Relaxed structures: FePdNi

One point defect at a time was put into FePdNi: Fe vacancy; Ni-on-Fe antisite. The perfect cell has 27 atoms. Its lattice was held, and the atoms relaxed.

FePdNi (I4mm), spin-polarized, relaxed in r2SCAN+rVV10:
{"group": "I4mm", "cell": {"a": 2.647, "c": 10.67}, "sites": [["Fe", "2a", 0, 0, 0.0002], ["Ni", "2a", 0, 0, 0.3496], ["Pd", "2a", 0, 0, 0.6758]]}

A neutral Fe vacancy in FePdNi (I4mm), 27-atom cell, spin-polarized, relaxed in r2SCAN:
{"group": "I4mm", "cell": {"a": 7.971, "c": 10.714}, "sites": [["Fe", "8c", 0.1654, 0.1654, 0.4994], ["Fe", "8d", 0, 0.3189, 0.9993], ["Ni", "2a", 0, 0, 0.3481], ["Ni", "8c", 0.1645, 0.1645, 0.8499], ["Ni", "8d", 0, 0.3384, 0.3532], ["Pd", "2a", 0, 0, 0.6769], ["Pd", "8c", 0.1662, 0.1662, 0.1768], ["Pd", "8d", 0, 0.3343, 0.6728]]}

A neutral Fe vacancy in FePdNi (I4mm), 27-atom cell, spin-polarized, relaxed in PBEsol:
{"group": "I4mm", "cell": {"a": 7.856, "c": 10.686}, "sites": [["Fe", "8c", 0.1684, 0.1684, 0.4991], ["Fe", "8d", 0, 0.322, 0], ["Ni", "2a", 0, 0, 0.3511], ["Ni", "8c", 0.163, 0.163, 0.8498], ["Ni", "8d", 0, 0.3374, 0.3531], ["Pd", "2a", 0, 0, 0.6728], ["Pd", "8c", 0.1659, 0.1659, 0.1767], ["Pd", "8d", 0, 0.334, 0.6729]]}

A neutral Fe vacancy in FePdNi (I4mm), 27-atom cell, spin-polarized, relaxed in r2SCAN+rVV10:
{"group": "I4mm", "cell": {"a": 7.941, "c": 10.67}, "sites": [["Fe", "8c", 0.1657, 0.1657, 0.4993], ["Fe", "8d", 0, 0.319, 0.9994], ["Ni", "2a", 0, 0, 0.3483], ["Ni", "8c", 0.1642, 0.1642, 0.8498], ["Ni", "8d", 0, 0.3384, 0.353], ["Pd", "2a", 0, 0, 0.6766], ["Pd", "8c", 0.1662, 0.1662, 0.1769], ["Pd", "8d", 0, 0.3343, 0.6729]]}

A neutral Ni-on-Fe antisite in FePdNi (I4mm), 27-atom cell, spin-polarized, relaxed in r2SCAN:
{"group": "I4mm", "cell": {"a": 7.971, "c": 10.714}, "sites": [["Fe", "8c", 0.1639, 0.1639, 0.5007], ["Fe", "8d", 0, 0.3246, 0.9991], ["Ni", "2a", 0, 0, 0.0003], ["Ni", "2a", 0, 0, 0.3479], ["Ni", "8c", 0.1686, 0.1686, 0.8499], ["Ni", "8d", 0, 0.336, 0.3516], ["Pd", "2a", 0, 0, 0.6795], ["Pd", "8c", 0.167, 0.167, 0.1759], ["Pd", "8d", 0, 0.3341, 0.6734]]}

A neutral Ni-on-Fe antisite in FePdNi (I4mm), 27-atom cell, spin-polarized, relaxed in PBEsol:
{"group": "I4mm", "cell": {"a": 7.856, "c": 10.686}, "sites": [["Fe", "8c", 0.1676, 0.1676, 0.4996], ["Fe", "8d", 0, 0.3265, 0.0004], ["Ni", "2a", 0, 0, 0.0012], ["Ni", "2a", 0, 0, 0.3512], ["Ni", "8c", 0.1663, 0.1663, 0.8492], ["Ni", "8d", 0, 0.3363, 0.352], ["Pd", "2a", 0, 0, 0.6734], ["Pd", "8c", 0.1668, 0.1668, 0.1767], ["Pd", "8d", 0, 0.3338, 0.6732]]}

A neutral Ni-on-Fe antisite in FePdNi (I4mm), 27-atom cell, spin-polarized, relaxed in r2SCAN+rVV10:
{"group": "I4mm", "cell": {"a": 7.941, "c": 10.67}, "sites": [["Fe", "8c", 0.1643, 0.1643, 0.5006], ["Fe", "8d", 0, 0.3249, 0.9992], ["Ni", "2a", 0, 0, 0.0004], ["Ni", "2a", 0, 0, 0.3481], ["Ni", "8c", 0.1684, 0.1684, 0.8497], ["Ni", "8d", 0, 0.336, 0.3515], ["Pd", "2a", 0, 0, 0.6791], ["Pd", "8c", 0.1669, 0.1669, 0.1761], ["Pd", "8d", 0, 0.3341, 0.6735]]}
